Computed properties of Mg2CdHg3O6 (R3)

This crystal was built from MgZnO2 (P3m1; itself made from ZnO by substitution) by replacing 33.3% of the Mg by Cd in an ordered pattern, then replacing Zn by Hg.

PBEsol: plane-wave DFT, gave the structure
HSE06: hybrid DFT, at the PBEsol geometry
MACE-MPA-0: machine-learned potential, relaxed for itself

Computing times, on virtual CPUs of a shared Intel Xeon (Granite Rapids) server
Method | k-points | One run
PBEsol | 6×6×6 | 3 min on 1 CPU
r2SCAN | 6×6×6 | 71 s on 2 CPUs
HSE06 | 3×3×3 | 5.2 min on 1 CPU
MACE-MPA-0 | n/a | under 1 s on 1 CPU
One run is the wall time to compute the 12-atom cell from scratch, at fixed geometry with those k-points, plus any analysis of its bands, orbitals and charges, which differs between methods.

Spin-orbit coupling is left out of the properties listed below, though the crystal holds Hg.

The crystal is trigonal, R3 (No. 146, hexagonal axes), with a = 5.981 Å, c = 17.535 Å. Its sites are O 3a (0, 0, 0.2916), 3a (0, 0, 0.9454), 3a (0, 0, 0.6068), 9b (0.6444, 0.0029, 0.1326); Cd 3a (0, 0, 0.1693); Mg 3a (0, 0, 0.8335), 3a (0, 0, 0.4953); Hg 9b (0.3387, 0.3208, 0.0069). Mg has 4 O at 1.96 to 2.01 Å; Cd has 4 O at 2.14 to 2.23 Å; Hg has 4 O at 2.21 to 2.25 Å.

Band gap (eV): PBEsol gives 0.00, HSE06 gives 0.73
Formation energy (eV/atom): PBEsol gives −1.138
Volume per atom (Å³): PBEsol gives 15.09, MACE-MPA-0 gives 15.92
Bulk modulus (GPa): MACE-MPA-0 gives 84

It has no band gap in PBEsol.

At 0 K, MACE-MPA-0 finds no imaginary vibration at the zone centre.